Relaxed structures: CaMgSc4O8

In CaMgSc4O8, one Ca atom in 4 was replaced by Ag, Ba or Bi. All runs used one cell of 56 atoms, in which the atoms and the lattice relaxed.

CaMgSc4O8 (R3m), relaxed in r2SCAN+rVV10:
{"group": "R3m", "cell": {"a": 6.249, "c": 15.502}, "sites": [["Ca", "3a", 0, 0, 0.9999], ["Mg", "3a", 0, 0, 0.6198], ["O", "3a", 0, 0, 0.2436], ["O", "3a", 0, 0, 0.7574], ["O", "9b", 0.0101, 0.5051, 0.759], ["O", "9b", 0.1732, 0.3465, 0.573], ["Sc", "3a", 0, 0, 0.379], ["Sc", "9b", 0.0049, 0.5025, 0.5012]]}

Ag substituting for Ca in CaMgSc4O8 (R3m), 1 in 4, spin-polarized, relaxed in r2SCAN:
56
Lattice="-6.2662 3.6059 -5.1294 -6.2662 -3.6059 5.1294 0 7.2736 5.173" pbc="T T T"
O -7.775 2.759 -3.777
O -4.753 2.759 -3.777
O -6.264 5.486 -3.644
O -6.264 3.619 -1.419
Mg -9.375 1.825 -0.708
Mg -3.153 1.825 -0.708
Mg -6.264 7.194 -0.719
Sc -6.264 3.625 0.691
O -7.779 -0.89 1.433
O -4.749 -0.89 1.433
O -9.375 1.833 1.388
O -6.264 1.76 1.41
O -3.153 1.833 1.388
O -10.886 4.581 1.439
O -7.858 4.574 1.432
O -4.67 4.574 1.432
O -1.642 4.581 1.439
O -6.264 7.26 1.408
O -9.412 7.205 1.457
O -3.116 7.205 1.457
Sc -10.954 0.958 2.532
Sc -1.574 0.958 2.532
Sc -6.264 -1.842 2.62
Sc -7.853 0.924 2.591
Sc -4.675 0.924 2.591
Sc -9.378 3.607 2.593
Sc -3.15 3.607 2.593
Sc -7.805 6.376 2.6
Sc -4.723 6.376 2.6
Sc -6.264 9.064 2.567
Sc -11.003 6.331 2.654
Sc -1.525 6.331 2.654
O -9.413 0.087 3.673
O -3.115 0.087 3.673
O -10.882 2.687 3.69
O -7.878 2.685 3.704
O -4.65 2.685 3.704
O -1.646 2.687 3.69
O -6.264 5.535 3.723
O -7.765 8.152 3.695
O -4.763 8.152 3.695
O -6.264 0.008 3.754
O -9.376 5.44 3.782
O -3.152 5.44 3.782
Mg -6.264 3.648 4.434
Ca -9.404 1.834 5.138
Ca -3.124 1.834 5.138
Ca -6.264 7.277 5.16
Sc -6.264 0.081 5.86
Sc -9.385 5.455 5.861
Sc -3.143 5.455 5.861
O -6.264 3.655 6.599
O -6.264 1.791 8.757
O -7.777 4.519 8.91
O -4.751 4.519 8.91
Ag -6.264 3.671 10.275

Ag substituting for Ca in CaMgSc4O8 (R3m), 1 in 4, spin-polarized, relaxed in PBEsol:
56
Lattice="-6.2431 3.5928 -5.1069 -6.2431 -3.5928 5.1069 0 7.2466 5.1499" pbc="T T T"
O -7.75 2.747 -3.765
O -4.732 2.747 -3.765
O -6.241 5.475 -3.628
O -6.241 3.606 -1.418
Mg -9.337 1.821 -0.703
Mg -3.144 1.821 -0.703
Mg -6.241 7.16 -0.713
Sc -6.241 3.611 0.682
O -7.748 -0.889 1.428
O -4.733 -0.889 1.428
O -9.337 1.828 1.385
O -6.241 1.755 1.402
O -3.144 1.828 1.385
O -10.843 4.566 1.433
O -7.827 4.556 1.423
O -4.655 4.556 1.423
O -1.638 4.566 1.433
O -6.241 7.232 1.403
O -9.379 7.178 1.451
O -3.103 7.178 1.451
Sc -10.913 0.957 2.514
Sc -1.569 0.957 2.514
Sc -6.241 -1.836 2.615
Sc -7.824 0.921 2.58
Sc -4.658 0.921 2.58
Sc -9.342 3.593 2.581
Sc -3.14 3.593 2.581
Sc -10.963 6.307 2.648
Sc -1.519 6.307 2.648
Sc -7.775 6.353 2.588
Sc -4.707 6.353 2.588
Sc -6.241 9.03 2.551
O -6.241 0.009 3.739
O -9.381 0.093 3.653
O -3.101 0.093 3.653
O -10.835 2.673 3.671
O -7.852 2.672 3.688
O -4.629 2.672 3.688
O -1.647 2.673 3.671
O -6.241 5.521 3.706
O -7.73 8.12 3.675
O -4.752 8.12 3.675
O -9.339 5.419 3.766
O -3.143 5.419 3.766
Mg -6.241 3.635 4.422
Ca -9.371 1.826 5.116
Ca -3.111 1.826 5.116
Ca -6.241 7.25 5.139
Sc -6.241 0.088 5.834
Sc -9.346 5.432 5.833
Sc -3.136 5.432 5.833
O -6.241 3.642 6.579
O -6.241 1.781 8.715
O -7.749 4.501 8.872
O -4.733 4.501 8.872
Ag -6.241 3.653 10.231

Ag substituting for Ca in CaMgSc4O8 (R3m), 1 in 4, spin-polarized, relaxed in r2SCAN+rVV10:
56
Lattice="-6.2525 3.5982 -5.1145 -6.2525 -3.5982 5.1145 0 7.2573 5.1574" pbc="T T T"
O -7.757 2.754 -3.769
O -4.743 2.754 -3.769
O -6.25 5.474 -3.637
O -6.25 3.611 -1.418
Mg -9.354 1.821 -0.703
Mg -3.146 1.821 -0.703
Mg -6.25 7.177 -0.713
Sc -6.25 3.616 0.685
O -7.76 -0.888 1.428
O -4.74 -0.888 1.428
O -9.353 1.83 1.382
O -6.25 1.756 1.405
O -3.147 1.83 1.382
O -10.861 4.571 1.435
O -7.841 4.564 1.427
O -4.66 4.564 1.427
O -1.64 4.571 1.435
O -6.25 7.244 1.4
O -9.392 7.187 1.452
O -3.109 7.187 1.452
Sc -10.93 0.956 2.522
Sc -1.57 0.956 2.522
Sc -6.25 -1.837 2.613
Sc -7.835 0.922 2.583
Sc -4.665 0.922 2.583
Sc -9.357 3.6 2.585
Sc -3.144 3.6 2.585
Sc -10.978 6.317 2.647
Sc -1.523 6.317 2.647
Sc -7.788 6.361 2.592
Sc -4.713 6.361 2.592
Sc -6.25 9.045 2.556
O -6.25 0.007 3.743
O -9.393 0.085 3.663
O -3.107 0.085 3.663
O -10.86 2.681 3.681
O -7.858 2.68 3.696
O -4.642 2.68 3.696
O -1.641 2.681 3.681
O -6.25 5.521 3.714
O -7.75 8.135 3.684
O -4.751 8.135 3.684
O -9.355 5.428 3.77
O -3.146 5.428 3.77
Mg -6.25 3.64 4.428
Ca -9.384 1.829 5.122
Ca -3.116 1.829 5.122
Ca -6.25 7.261 5.144
Sc -6.25 0.082 5.841
Sc -9.364 5.442 5.842
Sc -3.136 5.442 5.842
O -6.25 3.647 6.577
O -6.25 1.785 8.735
O -7.763 4.51 8.886
O -4.738 4.51 8.886
Ag -6.25 3.663 10.243

Ag substituting for Ca in CaMgSc4O8 (R3m), 1 in 4, spin-polarized, relaxed in HSE06:
56
Lattice="-6.2588 3.6012 -5.1269 -6.2588 -3.6012 5.1269 0 7.2686 5.1736" pbc="T T T"
O -7.758 2.76 -3.777
O -4.755 2.76 -3.777
O -6.257 5.48 -3.633
O -6.257 3.614 -1.411
Mg -9.368 1.821 -0.713
Mg -3.145 1.821 -0.713
Mg -6.257 7.189 -0.728
Sc -6.257 3.621 0.699
O -7.773 -0.89 1.434
O -4.74 -0.89 1.434
O -9.365 1.831 1.393
O -6.257 1.757 1.411
O -3.148 1.831 1.393
O -10.874 4.577 1.439
O -7.849 4.57 1.434
O -4.664 4.57 1.434
O -1.639 4.577 1.439
O -6.257 7.256 1.415
O -9.399 7.203 1.459
O -3.114 7.203 1.459
Sc -10.94 0.957 2.536
Sc -1.573 0.957 2.536
Sc -7.844 0.923 2.59
Sc -4.669 0.923 2.59
Sc -9.368 3.604 2.592
Sc -3.145 3.604 2.592
Sc -7.795 6.372 2.6
Sc -4.718 6.372 2.6
Sc -6.257 9.057 2.57
Sc -10.99 6.327 2.651
Sc -1.523 6.327 2.651
O -9.4 0.089 3.671
O -3.113 0.089 3.671
O -10.865 2.684 3.689
O -7.871 2.683 3.699
O -4.642 2.683 3.699
O -1.648 2.684 3.689
O -6.257 5.535 3.72
O -7.756 8.143 3.694
O -4.757 8.143 3.694
O -6.257 0.008 3.756
O -9.367 5.437 3.784
O -3.147 5.437 3.784
Mg -6.257 3.645 4.422
Ca -9.392 1.835 5.136
Ca -3.121 1.835 5.136
Ca -6.257 7.271 5.16
Sc -6.257 0.079 5.864
Sc -9.379 5.455 5.863
Sc -3.134 5.455 5.863
O -6.257 3.656 6.601
Sc -6.257 5.428 7.791
O -6.257 1.797 8.749
O -7.755 4.51 8.914
O -4.758 4.51 8.914
Ag -6.257 3.671 10.273

Ba substituting for Ca in CaMgSc4O8 (R3m), 1 in 4, relaxed in r2SCAN:
{"group": "R3m", "cell": {"a": 12.571, "c": 15.793}, "sites": [["Ba", "3a", 0, 0, 0.9988], ["Ca", "9b", 0.167, 0.334, 0.3332], ["Mg", "3a", 0, 0, 0.383], ["Mg", "9b", 0.0026, 0.5013, 0.3846], ["O", "3a", 0, 0, 0.2463], ["O", "3a", 0, 0, 0.7539], ["O", "9b", 0.0023, 0.5011, 0.7564], ["O", "9b", 0.0869, 0.1738, 0.4274], ["O", "9b", 0.0874, 0.1749, 0.8965], ["O", "9b", 0.1677, 0.3354, 0.5736], ["O", "9b", 0.1685, 0.0842, 0.1058], ["O", "9b", 0.1713, 0.0856, 0.5731], ["O", "18c", 0.0075, 0.2555, 0.2424], ["O", "18c", 0.0864, 0.4108, 0.4252], ["Sc", "3a", 0, 0, 0.619], ["Sc", "9b", 0.0828, 0.1655, 0.1709], ["Sc", "9b", 0.1689, 0.3378, 0.9529], ["Sc", "9b", 0.1713, 0.0856, 0.8275], ["Sc", "18c", 0.0024, 0.251, 0.4983]]}

Ba substituting for Ca in CaMgSc4O8 (R3m), 1 in 4, relaxed in PBEsol:
{"group": "R3m", "cell": {"a": 12.519, "c": 15.722}, "sites": [["Ba", "3a", 0, 0, 0.9984], ["Ca", "9b", 0.1669, 0.3338, 0.3331], ["Mg", "3a", 0, 0, 0.3829], ["Mg", "9b", 0.0024, 0.5012, 0.3838], ["O", "3a", 0, 0, 0.2462], ["O", "3a", 0, 0, 0.754], ["O", "9b", 0.0022, 0.5011, 0.7564], ["O", "9b", 0.0872, 0.1743, 0.4276], ["O", "9b", 0.0876, 0.1751, 0.8967], ["O", "9b", 0.1676, 0.0838, 0.1055], ["O", "9b", 0.1677, 0.3354, 0.5736], ["O", "9b", 0.1712, 0.0856, 0.5733], ["O", "18c", 0.0075, 0.2554, 0.2424], ["O", "18c", 0.0866, 0.4105, 0.4253], ["Sc", "3a", 0, 0, 0.6192], ["Sc", "9b", 0.0827, 0.1654, 0.1709], ["Sc", "9b", 0.1689, 0.3379, 0.9532], ["Sc", "9b", 0.1713, 0.0857, 0.8276], ["Sc", "18c", 0.0024, 0.251, 0.4983]]}

Ba substituting for Ca in CaMgSc4O8 (R3m), 1 in 4, relaxed in r2SCAN+rVV10:
{"group": "R3m", "cell": {"a": 12.542, "c": 15.739}, "sites": [["Ba", "3a", 0, 0, 0.9988], ["Ca", "9b", 0.167, 0.334, 0.3332], ["Mg", "3a", 0, 0, 0.3828], ["Mg", "9b", 0.0026, 0.5013, 0.3836], ["O", "3a", 0, 0, 0.2466], ["O", "3a", 0, 0, 0.754], ["O", "9b", 0.0023, 0.5012, 0.7564], ["O", "9b", 0.0868, 0.1737, 0.4274], ["O", "9b", 0.0874, 0.1749, 0.8965], ["O", "9b", 0.1677, 0.3355, 0.5741], ["O", "9b", 0.1688, 0.0844, 0.1057], ["O", "9b", 0.1714, 0.0857, 0.5732], ["O", "18c", 0.0076, 0.2556, 0.2424], ["O", "18c", 0.0863, 0.4109, 0.4251], ["Sc", "3a", 0, 0, 0.6191], ["Sc", "9b", 0.0828, 0.1656, 0.1709], ["Sc", "9b", 0.1689, 0.3378, 0.9532], ["Sc", "9b", 0.1711, 0.0856, 0.8276], ["Sc", "18c", 0.0023, 0.2511, 0.4983]]}

Ba substituting for Ca in CaMgSc4O8 (R3m), 1 in 4, relaxed in HSE06:
{"group": "R3m", "cell": {"a": 12.56, "c": 15.796}, "sites": [["Ba", "3a", 0, 0, 0.9989], ["Ca", "9b", 0.167, 0.334, 0.3331], ["Mg", "3a", 0, 0, 0.3835], ["Mg", "9b", 0.0026, 0.5013, 0.3864], ["O", "3a", 0, 0, 0.2458], ["O", "3a", 0, 0, 0.7536], ["O", "9b", 0.0022, 0.5011, 0.7562], ["O", "9b", 0.087, 0.174, 0.4274], ["O", "9b", 0.0872, 0.1743, 0.8968], ["O", "9b", 0.1676, 0.3352, 0.5725], ["O", "9b", 0.1677, 0.0839, 0.1056], ["O", "9b", 0.1712, 0.0856, 0.5729], ["O", "18c", 0.0073, 0.2552, 0.2422], ["O", "18c", 0.0866, 0.4108, 0.4254], ["Sc", "3a", 0, 0, 0.6186], ["Sc", "9b", 0.0827, 0.1655, 0.1709], ["Sc", "9b", 0.1688, 0.3375, 0.9527], ["Sc", "9b", 0.1713, 0.0857, 0.8276], ["Sc", "18c", 0.0026, 0.251, 0.4982]]}

Bi substituting for Ca in CaMgSc4O8 (R3m), 1 in 4, relaxed in r2SCAN:
{"group": "R3m", "cell": {"a": 12.552, "c": 15.643}, "sites": [["Bi", "3a", 0, 0, 0.0015], ["Ca", "9b", 0.167, 0.334, 0.3336], ["Mg", "3a", 0, 0, 0.3817], ["Mg", "9b", 0.0031, 0.5015, 0.3791], ["O", "3a", 0, 0, 0.2432], ["O", "3a", 0, 0, 0.7563], ["O", "9b", 0.0014, 0.5007, 0.7569], ["O", "9b", 0.0829, 0.1659, 0.9055], ["O", "9b", 0.0867, 0.1733, 0.4265], ["O", "9b", 0.1622, 0.0811, 0.0946], ["O", "9b", 0.1673, 0.3345, 0.5752], ["O", "9b", 0.1718, 0.0859, 0.5741], ["O", "18c", 0.0057, 0.2524, 0.2415], ["O", "18c", 0.0867, 0.4133, 0.4263], ["Sc", "3a", 0, 0, 0.6201], ["Sc", "9b", 0.0832, 0.1664, 0.1697], ["Sc", "9b", 0.1685, 0.3369, 0.9555], ["Sc", "9b", 0.1706, 0.0853, 0.8295], ["Sc", "18c", 0.0024, 0.2506, 0.4986]]}

Bi substituting for Ca in CaMgSc4O8 (R3m), 1 in 4, relaxed in PBEsol:
{"group": "R3m", "cell": {"a": 12.5, "c": 15.586}, "sites": [["Bi", "3a", 0, 0, 0.0013], ["Ca", "9b", 0.167, 0.334, 0.3335], ["Mg", "3a", 0, 0, 0.3815], ["Mg", "9b", 0.0032, 0.5016, 0.3787], ["O", "3a", 0, 0, 0.243], ["O", "3a", 0, 0, 0.7563], ["O", "9b", 0.0014, 0.5007, 0.7569], ["O", "9b", 0.0832, 0.1665, 0.9054], ["O", "9b", 0.0869, 0.1739, 0.4266], ["O", "9b", 0.1622, 0.0811, 0.0951], ["O", "9b", 0.1672, 0.3345, 0.5749], ["O", "9b", 0.1717, 0.0858, 0.5741], ["O", "18c", 0.0057, 0.2525, 0.2416], ["O", "18c", 0.0869, 0.413, 0.4264], ["Sc", "3a", 0, 0, 0.6203], ["Sc", "9b", 0.0832, 0.1663, 0.1696], ["Sc", "9b", 0.1686, 0.3372, 0.9558], ["Sc", "9b", 0.1707, 0.0854, 0.8294], ["Sc", "18c", 0.0024, 0.2506, 0.4986]]}

Bi substituting for Ca in CaMgSc4O8 (R3m), 1 in 4, relaxed in r2SCAN+rVV10:
{"group": "R3m", "cell": {"a": 12.523, "c": 15.601}, "sites": [["Bi", "3a", 0, 0, 0.0015], ["Ca", "9b", 0.167, 0.334, 0.3336], ["Mg", "3a", 0, 0, 0.3814], ["Mg", "9b", 0.0031, 0.5015, 0.3788], ["O", "3a", 0, 0, 0.2435], ["O", "3a", 0, 0, 0.7563], ["O", "9b", 0.0015, 0.5008, 0.757], ["O", "9b", 0.0829, 0.1659, 0.9054], ["O", "9b", 0.0866, 0.1732, 0.4264], ["O", "9b", 0.1625, 0.0813, 0.0947], ["O", "9b", 0.1673, 0.3346, 0.5755], ["O", "9b", 0.1719, 0.0859, 0.5741], ["O", "18c", 0.0058, 0.2525, 0.2416], ["O", "18c", 0.0865, 0.4133, 0.4262], ["Sc", "3a", 0, 0, 0.6203], ["Sc", "9b", 0.0832, 0.1664, 0.1697], ["Sc", "9b", 0.1685, 0.3369, 0.9557], ["Sc", "9b", 0.1705, 0.0852, 0.8295], ["Sc", "18c", 0.0023, 0.2506, 0.4986]]}
